Relaxed structures: Cs2NaScH6

The outermost plane of H on both faces of a (110) film of Cs2NaScH6 was replaced by F, Br or I. The film has 30 atoms in its cell. They relaxed, at the in-plane lattice that an earlier step gave it.

A (110) film of Cs2NaScH6, about 9 Å thick, relaxed in PBEsol:
30
Lattice="6.273 0 0 0 8.8713 0 0 0 22.1175" pbc="T T F"
H 1.57 0 6.712
H 4.703 0 6.712
Sc 3.136 0 7.821
Cs 0 2.081 7.815
Cs 0 6.79 7.815
H 3.136 2.079 7.948
H 3.136 6.793 7.948
Na 3.136 4.436 8.343
H 1.757 0 9.355
H 4.516 0 9.355
H 1.381 4.436 9.618
H 4.892 4.436 9.618
Na 0 0 11.059
Cs 3.136 2.102 11.059
H 0 2.43 11.059
Sc 0 4.436 11.059
H 0 6.441 11.059
Cs 3.136 6.769 11.059
H 1.381 4.436 12.499
H 4.892 4.436 12.499
H 1.757 0 12.763
H 4.516 0 12.763
Na 3.136 4.436 13.774
H 3.136 2.079 14.17
H 3.136 6.793 14.17
Sc 3.136 0 14.296
Cs 0 2.081 14.303
Cs 0 6.79 14.303
H 1.57 0 15.406
H 4.703 0 15.406

A (110) film of Cs2NaScH6, about 9 Å thick, relaxed in r2SCAN:
30
Lattice="6.273 0 0 0 8.8713 0 0 0 22.1175" pbc="T T F"
H 1.627 0 6.595
H 4.646 0 6.595
Cs 0 2.119 7.678
Cs 0 6.752 7.678
Sc 3.136 0 7.781
H 3.136 2.089 7.891
H 3.136 6.782 7.891
Na 3.136 4.436 8.34
H 1.727 0 9.295
H 4.546 0 9.295
H 1.384 4.436 9.616
H 4.889 4.436 9.616
Na 0 0 11.059
Cs 3.136 2.094 11.059
H 0 2.433 11.059
Sc 0 4.436 11.059
H 0 6.439 11.059
Cs 3.136 6.777 11.059
H 1.384 4.436 12.501
H 4.889 4.436 12.501
H 1.727 0 12.822
H 4.546 0 12.822
Na 3.136 4.436 13.778
H 3.136 2.089 14.226
H 3.136 6.782 14.226
Sc 3.136 0 14.337
Cs 0 2.119 14.44
Cs 0 6.752 14.44
H 1.627 0 15.522
H 4.646 0 15.522

A (110) film of Cs2NaScH6, about 9 Å thick, with F for the outermost H, relaxed in PBEsol:
30
Lattice="6.273 0 0 0 8.8713 0 0 0 21.6944" pbc="T T F"
F 1.616 0 6.402
F 4.657 0 6.402
Sc 3.136 0 7.575
Cs 0 2.067 7.603
Cs 0 6.804 7.603
H 3.136 2.071 7.792
H 3.136 6.8 7.792
Na 3.136 4.436 8.167
H 1.749 0 9.145
H 4.524 0 9.145
H 1.365 4.436 9.395
H 4.908 4.436 9.395
Na 0 0 10.847
Cs 3.136 2.066 10.847
H 0 2.433 10.847
Sc 0 4.436 10.847
H 0 6.439 10.847
Cs 3.136 6.805 10.847
H 1.365 4.436 12.3
H 4.908 4.436 12.3
H 1.749 0 12.55
H 4.524 0 12.55
Na 3.136 4.436 13.527
H 3.136 2.071 13.902
H 3.136 6.8 13.902
Sc 3.136 0 14.12
Cs 0 2.067 14.091
Cs 0 6.804 14.091
F 1.616 0 15.292
F 4.657 0 15.292

A (110) film of Cs2NaScH6, about 9 Å thick, with F for the outermost H, relaxed in r2SCAN:
30
Lattice="6.273 0 0 0 8.8713 0 0 0 21.6944" pbc="T T F"
F 1.629 0 6.333
F 4.644 0 6.333
Sc 3.136 0 7.543
Cs 0 2.104 7.467
Cs 0 6.768 7.467
H 3.136 2.085 7.713
H 3.136 6.787 7.713
Na 3.136 4.436 8.157
H 1.737 0 9.092
H 4.536 0 9.092
H 1.375 4.436 9.398
H 4.898 4.436 9.398
Na 0 0 10.847
Cs 3.136 2.071 10.847
H 0 2.434 10.847
Sc 0 4.436 10.847
H 0 6.437 10.847
Cs 3.136 6.8 10.847
H 1.375 4.436 12.296
H 4.898 4.436 12.296
H 1.737 0 12.602
H 4.536 0 12.602
Na 3.136 4.436 13.538
H 3.136 2.085 13.982
H 3.136 6.787 13.982
Sc 3.136 0 14.151
Cs 0 2.104 14.227
Cs 0 6.768 14.227
F 1.629 0 15.361
F 4.644 0 15.361

A (110) film of Cs2NaScH6, about 9 Å thick, with Br for the outermost H, relaxed in PBEsol:
30
Lattice="6.273 0 0 0 8.8713 0 0 0 21.6944" pbc="T T F"
Br 1.541 0 5.607
Br 4.732 0 5.607
Sc 3.136 0 7.539
Cs 0 2.206 7.667
Cs 0 6.665 7.667
H 3.136 2.04 7.848
H 3.136 6.832 7.848
Na 3.136 4.436 8.116
H 1.694 0 9.031
H 4.579 0 9.031
H 1.393 4.436 9.421
H 4.88 4.436 9.421
Na 0 0 10.847
Cs 3.136 2.059 10.847
H 0 2.429 10.847
Sc 0 4.436 10.847
H 0 6.442 10.847
Cs 3.136 6.812 10.847
H 1.393 4.436 12.273
H 4.88 4.436 12.273
H 1.694 0 12.664
H 4.579 0 12.664
Na 3.136 4.436 13.579
H 3.136 2.04 13.847
H 3.136 6.832 13.847
Cs 0 2.206 14.027
Cs 0 6.665 14.027
Sc 3.136 0 14.155
Br 1.541 0 16.088
Br 4.732 0 16.088

A (110) film of Cs2NaScH6, about 9 Å thick, with Br for the outermost H, relaxed in r2SCAN:
30
Lattice="6.273 0 0 0 8.8713 0 0 0 21.6944" pbc="T T F"
Br 1.549 0 5.519
Br 4.724 0 5.519
Sc 3.136 0 7.49
Cs 0 2.265 7.542
Cs 0 6.606 7.542
H 3.136 2.051 7.78
H 3.136 6.821 7.78
Na 3.136 4.436 8.113
H 1.69 0 8.97
H 4.582 0 8.97
H 1.399 4.436 9.425
H 4.874 4.436 9.425
Na 0 0 10.847
Cs 3.136 2.053 10.847
H 0 2.43 10.847
Sc 0 4.436 10.847
H 0 6.442 10.847
Cs 3.136 6.819 10.847
H 1.399 4.436 12.269
H 4.874 4.436 12.269
H 1.69 0 12.725
H 4.582 0 12.725
Na 3.136 4.436 13.582
H 3.136 2.051 13.915
H 3.136 6.821 13.915
Sc 3.136 0 14.204
Cs 0 2.265 14.153
Cs 0 6.606 14.153
Br 1.549 0 16.176
Br 4.724 0 16.176

A (110) film of Cs2NaScH6, about 9 Å thick, with I for the outermost H, relaxed in PBEsol:
30
Lattice="6.273 0 0 0 8.8713 0 0 0 21.6944" pbc="T T F"
I 1.554 0 5.27
I 4.719 0 5.27
Sc 3.136 0 7.589
Cs 0 2.224 7.727
Cs 0 6.647 7.727
H 3.136 2.037 7.829
H 3.136 6.834 7.829
Na 3.136 4.436 8.123
H 1.657 0 8.973
H 4.616 0 8.973
H 1.392 4.436 9.392
H 4.881 4.436 9.392
Na 0 0 10.847
Cs 3.136 2.103 10.847
H 0 2.393 10.847
Sc 0 4.436 10.847
H 0 6.478 10.847
Cs 3.136 6.769 10.847
H 1.392 4.436 12.303
H 4.881 4.436 12.303
H 1.657 0 12.721
H 4.616 0 12.721
Na 3.136 4.436 13.571
H 3.136 2.037 13.866
H 3.136 6.834 13.866
Cs 0 2.224 13.968
Cs 0 6.647 13.968
Sc 3.136 0 14.105
I 1.554 0 16.424
I 4.719 0 16.424

A (110) film of Cs2NaScH6, about 9 Å thick, with I for the outermost H, relaxed in r2SCAN:
30
Lattice="6.273 0 0 0 8.8713 0 0 0 21.6944" pbc="T T F"
I 1.556 0 5.178
I 4.717 0 5.178
Sc 3.136 0 7.512
Cs 0 2.27 7.611
Cs 0 6.602 7.611
H 3.136 2.044 7.757
H 3.136 6.827 7.757
Na 3.136 4.436 8.113
H 1.665 0 8.914
H 4.608 0 8.914
H 1.4 4.436 9.398
H 4.873 4.436 9.398
Na 0 0 10.847
Cs 3.136 2.083 10.847
H 0 2.394 10.847
Sc 0 4.436 10.847
H 0 6.478 10.847
Cs 3.136 6.788 10.847
H 1.4 4.436 12.296
H 4.873 4.436 12.296
H 1.665 0 12.78
H 4.608 0 12.78
Na 3.136 4.436 13.582
H 3.136 2.044 13.938
H 3.136 6.827 13.938
Cs 0 2.27 14.083
Cs 0 6.602 14.083
Sc 3.136 0 14.183
I 1.556 0 16.516
I 4.717 0 16.516
